Relaxed structures: HfZrTi2O8

A uniaxial stress strained HfZrTi2O8 along [001]. Positive strain is tensile. Indices refer to the conventional cell of the ordered crystal (Pmm2). The atoms and the rest of the lattice relaxed, so that the only stress is the imposed one.

HfZrTi2O8 (Pmm2), relaxed in PBEsol:
{"group": "Pmm2", "cell": {"a": 3.874, "b": 3.889, "c": 10.096}, "sites": [["Hf", "1c", 0.5, 0, 0.2381], ["O", "1a", 0, 0, 0.1838], ["O", "1a", 0, 0, 0.7962], ["O", "1b", 0, 0.5, 0.5674], ["O", "1b", 0, 0.5, 0.9549], ["O", "1c", 0.5, 0, 0.0257], ["O", "1c", 0.5, 0, 0.4516], ["O", "1d", 0.5, 0.5, 0.2948], ["O", "1d", 0.5, 0.5, 0.7256], ["Ti", "1a", 0, 0, 0.9879], ["Ti", "1b", 0, 0.5, 0.7634], ["Zr", "1d", 0.5, 0.5, 0.5106]]}

HfZrTi2O8 (Pmm2), +1.2% uniaxial strain along [001], relaxed in PBEsol:
{"group": "Pmm2", "cell": {"a": 3.859, "b": 3.876, "c": 10.217}, "sites": [["Hf", "1c", 0.5, 0, 0.2383], ["O", "1a", 0, 0, 0.1825], ["O", "1a", 0, 0, 0.7976], ["O", "1b", 0, 0.5, 0.5687], ["O", "1b", 0, 0.5, 0.9535], ["O", "1c", 0.5, 0, 0.0272], ["O", "1c", 0.5, 0, 0.4503], ["O", "1d", 0.5, 0.5, 0.2961], ["O", "1d", 0.5, 0.5, 0.7241], ["Ti", "1a", 0, 0, 0.9879], ["Ti", "1b", 0, 0.5, 0.7634], ["Zr", "1d", 0.5, 0.5, 0.5105]]}

HfZrTi2O8 (Pmm2), +2.4% uniaxial strain along [001], relaxed in PBEsol:
{"group": "Pmm2", "cell": {"a": 3.844, "b": 3.862, "c": 10.339}, "sites": [["Hf", "1c", 0.5, 0, 0.2384], ["O", "1a", 0, 0, 0.1813], ["O", "1a", 0, 0, 0.7991], ["O", "1b", 0, 0.5, 0.5698], ["O", "1b", 0, 0.5, 0.952], ["O", "1c", 0.5, 0, 0.0287], ["O", "1c", 0.5, 0, 0.4492], ["O", "1d", 0.5, 0.5, 0.2972], ["O", "1d", 0.5, 0.5, 0.7227], ["Ti", "1a", 0, 0, 0.988], ["Ti", "1b", 0, 0.5, 0.7633], ["Zr", "1d", 0.5, 0.5, 0.5103]]}

HfZrTi2O8 (Pmm2), +3.6% uniaxial strain along [001], relaxed in PBEsol:
{"group": "Pmm2", "cell": {"a": 3.828, "b": 3.848, "c": 10.46}, "sites": [["Hf", "1c", 0.5, 0, 0.2386], ["O", "1a", 0, 0, 0.1803], ["O", "1a", 0, 0, 0.8004], ["O", "1b", 0, 0.5, 0.5708], ["O", "1b", 0, 0.5, 0.9507], ["O", "1c", 0.5, 0, 0.0301], ["O", "1c", 0.5, 0, 0.4481], ["O", "1d", 0.5, 0.5, 0.2983], ["O", "1d", 0.5, 0.5, 0.7213], ["Ti", "1a", 0, 0, 0.988], ["Ti", "1b", 0, 0.5, 0.7633], ["Zr", "1d", 0.5, 0.5, 0.5102]]}

HfZrTi2O8 (Pmm2), +3.6% uniaxial strain along [001], other dimensions held, relaxed in PBEsol:
{"group": "Pmm2", "cell": {"a": 3.874, "b": 3.889, "c": 10.46}, "sites": [["Hf", "1c", 0.5, 0, 0.2386], ["O", "1a", 0, 0, 0.1811], ["O", "1a", 0, 0, 0.8008], ["O", "1b", 0, 0.5, 0.57], ["O", "1b", 0, 0.5, 0.9503], ["O", "1c", 0.5, 0, 0.0304], ["O", "1c", 0.5, 0, 0.4488], ["O", "1d", 0.5, 0.5, 0.2975], ["O", "1d", 0.5, 0.5, 0.7211], ["Ti", "1a", 0, 0, 0.9883], ["Ti", "1b", 0, 0.5, 0.763], ["Zr", "1d", 0.5, 0.5, 0.5101]]}
